Relaxed structures: NiPt

In NiPt, every Pt atom was replaced by Al, Mn or Zn. Each began in the structure of NiPt, and the atoms and the lattice relaxed within its symmetry.

NiMn (P4/mmm), held on the lattice of NiPt, spin-polarized, relaxed in PBEsol (VASP):
{"group": "P4/mmm", "cell": {"a": 2.682, "c": 3.567}, "sites": [["Mn", "1a", 0, 0, 0], ["Ni", "1d", 0.5, 0.5, 0.5]]}

NiMn (P4/mmm), held on the lattice of NiPt, spin-polarized, relaxed in PBE (Quantum ESPRESSO):
{"group": "P4/mmm", "cell": {"a": 2.717, "c": 3.628}, "sites": [["Mn", "1a", 0, 0, 0], ["Ni", "1d", 0.5, 0.5, 0.5]]}
